Relaxed structures: Na2Li2HfO4

In Na2Li2HfO4, a fraction x of the Hf atoms was replaced by Sn. Every composition used one cell of 18 atoms with 2 of these sites, and the atoms and the lattice relaxed.

Na2Li2HfO4 (P-1), relaxed in r2SCAN (VASP):
{"group": "P-1", "cell": {"a": 3.188, "b": 5.678, "c": 6.349, "alpha": 79.87, "beta": 75.52, "gamma": 73.71}, "sites": [["Hf", "1a", 0, 0, 0], ["Li", "2i", 0.3445, 0.9301, 0.3838], ["Na", "2i", 0.1753, 0.4341, 0.2184], ["O", "2i", 0.2142, 0.8727, 0.6972], ["O", "2i", 0.4373, 0.2379, 0.8868]]}

Na2Li2HfO4 (started in P-1), relaxed in PBEsol (VASP) (doubtful: it relaxed to a cell whose proportions differ from the given one's by over 8%):
{"group": "C2/m", "cell": {"a": 10.956, "b": 3.188, "c": 7.735, "beta": 127.74}, "sites": [["Hf", "2a", 0, 0, 0], ["Li", "4i", 0.1563, 0.5, 0.3835], ["Na", "4i", 0.1748, 0, 0.782], ["O", "4i", 0.0617, 0.5, 0.8865], ["O", "4i", 0.2138, 0, 0.3018]]}

Na2Li2SnO4 (P-1), relaxed in r2SCAN (VASP):
{"group": "P-1", "cell": {"a": 3.188, "b": 5.684, "c": 6.328, "alpha": 92.03, "beta": 104.57, "gamma": 106.25}, "sites": [["Li", "2i", 0.2749, 0.9307, 0.6162], ["Na", "2i", 0.3905, 0.5658, 0.2153], ["O", "2i", 0.088, 0.8741, 0.3028], ["O", "2i", 0.3206, 0.757, 0.8836], ["Sn", "1a", 0, 0, 0]]}

Na2Li2SnO4 (started in P-1), relaxed in PBEsol (VASP) (doubtful: it relaxed to a cell whose proportions differ from the given one's by over 8%):
{"group": "C2/m", "cell": {"a": 10.987, "b": 3.196, "c": 7.735, "beta": 127.91}, "sites": [["Li", "4i", 0.1566, 0.5, 0.3833], ["Na", "4i", 0.1768, 0, 0.7853], ["O", "4i", 0.0627, 0.5, 0.8825], ["O", "4i", 0.2133, 0, 0.3022], ["Sn", "2a", 0, 0, 0]]}
